Computed properties of La3RuGa (Fmmm)

The starting structure is a calculated one from the Alexandria database (agm003709249).

How was it computed?
VASP relaxed the cell in r2SCAN, with PBE PAW potentials (Ga_d, Ru_pv, La), a 450 eV cutoff, Gaussian smearing of 0.1 eV. A copy was also relaxed with PBEsol (GPAW) and the machine-learned potential PET-MAD-S 1.6.

Computing times, on virtual CPUs of a shared Intel Xeon server
Method | k-points | One run
r2SCAN (VASP) | 7×7×7 | not given
PBEsol (GPAW) | 7×7×7 | 51 min on 8 CPUs
SCAN+rVV10 (VASP) | 7×7×7 | not given
PET-MAD-S 1.6 | n/a | under 1 s on 1 CPU
One run is the wall time to compute the 10-atom cell from scratch, at fixed geometry with those k-points, plus any analysis of its bands, orbitals and charges, which differs between methods.

The density of states is a broadened average over interpolated bands, and can be 20% or more from the value at the Fermi level itself. The k-mesh alone can make changes of about 3% in the density of states, so its trend here is hardly resolved.

What does the calculation predict?
Property | Method and value
Formation energy (eV/atom) | r2SCAN gives −0.447, PBEsol gives −0.360, PET-MAD-S 1.6 gives −0.440
Volume per atom (Å³) | r2SCAN gives 26.41, PBEsol gives 25.32, PET-MAD-S 1.6 gives 25.98
Bulk modulus (GPa) | PET-MAD-S 1.6 gives 58
Density of states at E_F (states/eV per atom) | r2SCAN gives 0.66, PBEsol gives 0.75

It has no band gap in r2SCAN.

What is known of its stability?
At 0 K, PET-MAD-S 1.6 finds no imaginary vibration in a supercell of 40 atoms.

Where are the atoms?
The crystal is orthorhombic (Fmmm). Its primitive cell in JSON:
{"lattice_angstrom": [[8.1723, 0.0, 4.7837], [8.1723, 3.3781, 0.0], [0.0, 3.3781, 4.7837]], "species": ["Ga", "Ga", "Ru", "Ru", "La", "La", "La", "La", "La", "La"], "fractional": [[0.8136, 0.1864, 0.1864], [0.1864, 0.8136, 0.8136], [0.25, 0.25, 0.25], [0.75, 0.75, 0.75], [0.2007, 0.2007, 0.7993], [0.7993, 0.7993, 0.2007], [0.6001, 0.202, 0.798], [0.3999, 0.798, 0.202], [0.202, 0.6001, 0.3999], [0.798, 0.3999, 0.6001]]}